Relaxed structures: CsTaP2O8

One point defect at a time was put into CsTaP2O8: Cs vacancy; P interstitial. The perfect cell has 48 atoms. Its lattice was held, and the atoms relaxed.

CsTaP2O8 (C2/m), relaxed in r2SCAN+D3(BJ)-ATM:
{"group": "C2/m", "cell": {"a": 8.679, "b": 5.242, "c": 8.785, "beta": 93.81}, "sites": [["Cs", "2a", 0, 0, 0], ["O", "4i", 0.1781, 0.5, 0.1448], ["O", "4i", 0.2144, 0, 0.5783], ["O", "8j", 0.0447, 0.2636, 0.3493], ["P", "4i", 0.1413, 0.5, 0.3065], ["Ta", "2c", 0, 0, 0.5]]}

A neutral Cs vacancy in CsTaP2O8 (C2/m), 48-atom cell, spin-polarized, relaxed in r2SCAN:
{"group": "C2/m", "cell": {"a": 17.482, "b": 10.491, "c": 12.093, "beta": 132.83}, "sites": [["Cs", "2b", 0, 0.5, 0], ["Cs", "4e", 0.25, 0.25, 0], ["O", "4i", 0.1764, 0, 0.567], ["O", "4i", 0.1959, 0.5, 0.5998], ["O", "4i", 0.2329, 0.5, 0.1557], ["O", "4i", 0.2406, 0, 0.1373], ["O", "8j", 0.0151, 0.2784, 0.8467], ["O", "8j", 0.0675, 0.2515, 0.4232], ["O", "8j", 0.0974, 0.3821, 0.6472], ["O", "8j", 0.0979, 0.1178, 0.6474], ["O", "8j", 0.1418, 0.1342, 0.3379], ["O", "8j", 0.163, 0.368, 0.3704], ["P", "4i", 0.1668, 0, 0.686], ["P", "4i", 0.1684, 0.5, 0.6982], ["P", "8j", 0.0833, 0.2589, 0.3114], ["Ta", "4h", 0, 0.2493, 0.5], ["Ta", "4i", 0.2381, 0, 0.4803]]}

A neutral Cs vacancy in CsTaP2O8 (C2/m), 48-atom cell, spin-polarized, relaxed in PBEsol:
{"group": "C2/m", "cell": {"a": 17.61, "b": 10.498, "c": 12.148, "beta": 133.47}, "sites": [["Cs", "2b", 0, 0.5, 0], ["Cs", "4e", 0.25, 0.25, 0], ["O", "4i", 0.18, 0, 0.5697], ["O", "4i", 0.2015, 0.5, 0.6072], ["O", "4i", 0.2298, 0.5, 0.1514], ["O", "4i", 0.2388, 0, 0.1309], ["O", "8j", 0.0176, 0.2791, 0.8526], ["O", "8j", 0.0625, 0.2505, 0.4174], ["O", "8j", 0.0991, 0.3817, 0.6467], ["O", "8j", 0.0999, 0.1181, 0.647], ["O", "8j", 0.1401, 0.1342, 0.3371], ["O", "8j", 0.1614, 0.3686, 0.3719], ["P", "4i", 0.1694, 0, 0.6874], ["P", "4i", 0.1713, 0.5, 0.7021], ["P", "8j", 0.0806, 0.2591, 0.3084], ["Ta", "4h", 0, 0.2495, 0.5], ["Ta", "4i", 0.2379, 0, 0.4789]]}

A neutral Cs vacancy in CsTaP2O8 (C2/m), 48-atom cell, spin-polarized, relaxed in r2SCAN+D3(BJ)-ATM:
{"group": "C2/m", "cell": {"a": 17.357, "b": 10.483, "c": 11.932, "beta": 132.72}, "sites": [["Cs", "2b", 0, 0.5, 0], ["Cs", "4e", 0.25, 0.25, 0], ["O", "4i", 0.1737, 0, 0.5651], ["O", "4i", 0.1923, 0.5, 0.5956], ["O", "4i", 0.2323, 0.5, 0.153], ["O", "4i", 0.2387, 0, 0.1352], ["O", "8j", 0.0163, 0.2772, 0.849], ["O", "8j", 0.0707, 0.2518, 0.4263], ["O", "8j", 0.0968, 0.3821, 0.6502], ["O", "8j", 0.0972, 0.1179, 0.6503], ["O", "8j", 0.1425, 0.134, 0.3357], ["O", "8j", 0.1632, 0.3681, 0.3664], ["P", "4i", 0.166, 0, 0.6879], ["P", "4i", 0.1679, 0.5, 0.6993], ["P", "8j", 0.0839, 0.2586, 0.3099], ["Ta", "4h", 0, 0.2495, 0.5], ["Ta", "4i", 0.2384, 0, 0.4811]]}

A neutral P interstitial in CsTaP2O8 (C2/m), 48-atom cell, spin-polarized, relaxed in r2SCAN:
49
Lattice="8.741 5.2455 -0.0055 -8.741 5.2455 0.0055 -0.514 -5.2455 8.8692" pbc="T T T"
Cs 0.065 0.25 0.041
Cs 0.1 5.098 0.05
Cs 3.966 2.534 0.061
O 1.406 2.541 1.31
O -2.893 5.267 1.299
O 1.563 7.68 1.293
O 5.907 5.429 1.372
P -3.26 5.174 2.724
P 1.151 7.848 2.698
P 1.087 2.641 2.75
P 5.499 5.201 2.765
O 0.373 -1.312 2.951
O 4.737 3.86 3.003
O 0.333 3.961 3.039
O -4.045 3.872 3.052
O 4.574 1.106 3.2
O 0.176 1.474 3.223
O 0.194 6.723 3.203
O -4.203 1.063 3.296
O -6.409 2.619 3.717
O 2.335 2.627 3.672
O -2.039 5.189 3.697
O -2.034 -0.088 3.76
Ta -0.199 -0.083 4.377
Ta -4.609 2.59 4.449
Ta 4.145 2.596 4.406
Ta -0.242 5.25 4.42
O 1.602 -0.014 5.081
O -2.747 2.527 5.067
O 5.938 2.577 5.15
O 1.565 5.293 5.139
O -0.614 -1.568 5.584
O -0.61 3.687 5.57
O -5.042 4.072 5.641
O 3.686 4.092 5.596
O -0.733 1.189 5.823
O 3.569 1.31 5.795
O -0.833 6.48 5.841
O -5.174 1.323 5.867
P -1.516 2.507 6.014
P -1.578 -2.673 6.114
P -5.962 0.003 6.121
P 2.788 -0.001 6.097
O -1.924 -2.494 7.538
O -6.349 -0.153 7.538
O 2.355 -0.104 7.504
O -2.94 4.058 7.813
P -2.156 2.761 8.05
Cs 3.921 2.531 8.831

A neutral P interstitial in CsTaP2O8 (C2/m), 48-atom cell, spin-polarized, relaxed in PBEsol:
49
Lattice="8.8051 5.249 0.0321 -8.8051 5.249 -0.0321 -0.4796 -5.249 8.8148" pbc="T T T"
Cs -0.03 0.266 0.024
Cs 0.151 5.061 0.035
Cs 3.994 2.451 0.063
O 1.403 2.542 1.228
O -2.928 5.242 1.221
O 1.616 7.655 1.265
O 5.944 5.58 1.369
P 1.134 2.644 2.689
P -3.256 5.165 2.666
P 1.203 7.851 2.673
P 5.573 5.245 2.758
O 0.425 -1.304 2.911
O -4.04 3.865 3.034
O 4.843 3.87 2.955
O 0.386 3.967 3.012
O 4.662 1.113 3.191
O 0.24 1.469 3.191
O 0.235 6.732 3.195
O -4.211 1.054 3.335
O 2.421 2.635 3.567
O -2.003 5.187 3.608
O -1.989 -0.074 3.683
O -6.416 2.632 3.662
Ta -0.169 -0.081 4.336
Ta -4.634 2.601 4.436
Ta 4.205 2.619 4.36
Ta -0.23 5.251 4.383
O 1.615 -0.02 5.085
O -2.792 2.532 5.103
O 1.552 5.3 5.149
O 5.973 2.606 5.156
O -0.61 -1.572 5.525
O -0.637 3.699 5.532
O 3.711 4.122 5.523
O -5.06 4.102 5.61
O 3.586 1.35 5.748
O -0.726 1.187 5.77
O -0.867 6.474 5.792
O -5.254 1.351 5.851
P -1.519 2.502 6.007
P -1.588 -2.666 6.071
P -6.014 0.001 6.072
P 2.819 0.03 6.089
O -1.917 -2.481 7.506
O -6.375 -0.207 7.498
O 2.409 -0.054 7.513
O -2.934 3.902 8.004
P -2.065 2.633 8.094
Cs 3.96 2.571 8.785

A neutral P interstitial in CsTaP2O8 (C2/m), 48-atom cell, spin-polarized, relaxed in r2SCAN+D3(BJ)-ATM:
49
Lattice="8.6785 5.2416 -0.0387 -8.6785 5.2416 0.0387 -0.544 -5.2416 8.7678" pbc="T T T"
Cs 0.095 0.23 0.041
Cs 3.928 2.537 0.036
Cs 0.09 5.107 0.039
O 1.538 7.687 1.247
O 1.386 2.547 1.274
O -2.869 5.264 1.275
O 5.88 5.411 1.32
P 1.109 7.841 2.648
P 1.04 2.639 2.708
P -3.267 5.173 2.691
P 5.433 5.193 2.701
O 0.32 -1.318 2.901
O 4.657 3.858 2.926
O -4.056 3.871 3.005
O 0.271 3.951 2.986
O 4.492 1.107 3.112
O 0.153 6.709 3.136
O -4.213 1.066 3.237
O 0.128 1.466 3.161
O -6.401 2.617 3.714
O 2.269 2.63 3.655
O -2.071 5.191 3.695
O -2.067 -0.096 3.764
Ta -0.217 -0.083 4.332
Ta 4.098 2.59 4.338
Ta -4.588 2.586 4.41
Ta -0.259 5.247 4.374
O 1.598 -0.007 4.992
O -2.717 2.523 4.994
O 5.907 2.568 5.039
O 1.566 5.287 5.045
O -0.595 3.691 5.541
O 3.674 4.081 5.546
O -0.602 -1.559 5.561
O -5.007 4.059 5.613
O 3.561 1.301 5.735
O -0.713 1.194 5.785
O -5.121 1.315 5.835
O -0.809 6.482 5.803
P 2.767 -0.004 6.026
P -1.505 2.508 5.968
P -1.572 -2.671 6.066
P -5.917 0 6.082
O 2.312 -0.102 7.427
O -1.95 -2.499 7.481
O -6.328 -0.151 7.492
O -2.95 4.077 7.698
P -2.187 2.776 7.984
Cs 3.864 2.528 8.718
